Crystal record: K2CuMnF6 (P4mm)

The starting structure is that of K2MgCuF6 (P4/mmm), with Mg replaced by Mn.

VASP relaxed the atoms and the lattice in PBE+U, with PBE PAW potentials (F, K_sv, Mn_pv, Cu), a 520 eV cutoff, Gaussian smearing of 0.05 eV, U = 3.9 eV on Mn d and 6×6×2 k-points along the computed cell's own vectors. r2SCAN was run once at that geometry, with no U, from the same starting spins. The spins are collinear and spin–orbit coupling is left out, so no moment has an orbital part. An atom's moment is the part within a sphere round it, so the atoms' moments needn't add up to the cell's. In a test, such moments on V to Ni lay typically 0.2 to 0.4 μB from measured ordered moments. In a test, a search of spin orders like the one below ended with antiparallel spins for three in four known antiferromagnets, and with parallel ones for seven in eight ferromagnets.

Computing times, on virtual CPUs of a shared Intel Xeon server
Method | k-points | Work | Runs | Total CPU time
PBE+U (VASP) | 6×6×2 | 1 cell of 20 atoms, relaxed | 12 | 6.3 h
r2SCAN (VASP) | 6×6×2 | 1 cell of 20 atoms, fixed geometry | 1 | 96 min
A total includes any relaxation, mostly from another method's geometry, and further runs for band edges, spin states, other properties or references, whose cells and meshes can differ.

A machine-learned potential finds that the relaxed structure, once disturbed, distorts and gains about 5 meV per atom or more. The relaxed crystal lies within 0.1 Å of the higher symmetry P4/mmm. In a test of crystals so near a higher symmetry, about one in twenty had stopped over 1 meV per atom short of its minimum. In a metal, r2SCAN tends to overstate moments. The PBE+U formation energy is against the pure elements, each relaxed by the same method but with no U on Mn. It includes the fitted corrections of Wang et al. (2021) that the Materials Project uses: −0.462 eV for each F and −1.668 eV for each Mn. In a test on known compounds, such values lay typically 0.05 eV per atom from measured enthalpies, and over 0.18 in one case of ten. It doesn't show whether the crystal is stable against other compounds.

The crystal is tetragonal (P4mm). Its 20-atom cell in JSON:
{"lattice_angstrom": [[4.1892, 0.0, 0.0], [0.0, 4.1892, 0.0], [0.0, 0.0, 16.5544]], "species": ["F", "F", "F", "F", "F", "F", "F", "F", "F", "F", "F", "F", "K", "K", "K", "K", "Mn", "Mn", "Cu", "Cu"], "fractional": [[0.0, 0.0, 0.1226], [0.0, 0.0, 0.3774], [0.0, 0.5, 0.9993], [0.0, 0.5, 0.251], [0.5, 0.0, 0.9993], [0.5, 0.0, 0.251], [0.0, 0.0, 0.6226], [0.0, 0.0, 0.8774], [0.0, 0.5, 0.4993], [0.0, 0.5, 0.751], [0.5, 0.0, 0.4993], [0.5, 0.0, 0.751], [0.5, 0.5, 0.117], [0.5, 0.5, 0.3824], [0.5, 0.5, 0.617], [0.5, 0.5, 0.8824], [0.0, 0.0, 0.2505], [0.0, 0.0, 0.7505], [0.0, 0.0, 0.9995], [0.0, 0.0, 0.4995]]}

Spin moments in μB, in the same order of atoms:
PBE+U: 0.05 −0.04 0.07 0.03 0.07 0.03 −0.05 0.04 −0.07 −0.03 −0.07 −0.03 0.00 0.00 0.00 0.00 4.60 −4.60 0.65 −0.65
r2SCAN: 0.05 −0.02 0.06 0.05 0.06 0.05 −0.05 0.02 −0.06 −0.05 −0.06 −0.05 0.00 0.00 0.00 0.00 4.50 −4.50 0.66 −0.66

Net spin moment of the 20-atom cell: PBE+U gives 0.00 μB, r2SCAN gives 0.00 μB
Formation energy: PBE+U gives −2.705 eV/atom
Volume: PBE+U gives 14.53 Å³ per atom

In PBE+U the state given has antiparallel spins that cancel, and no gap or one of under 0.1 eV. Its spins started with sizes of 5 μB on Mn and 1 μB on Cu. The cell was doubled to hold this order. The crystal was first relaxed from a start with parallel spins, and two other patterns of signs were then tried at that geometry. The lower lay 37 meV per atom of Cu or Mn below the first state, so it was relaxed in its turn and is the one given. The first had parallel spins, with a net moment of 11.59 μB for this cell. An order that wasn't tried may lie lower. The relaxation kept the symmetry of the atoms and their starting spins. Any distortions of under 0.02 Å were then averaged out. The crystal started in the space group P4/mmm and ended in P4mm. That change may belong to this one state at 0 K, and need not be seen in a sample.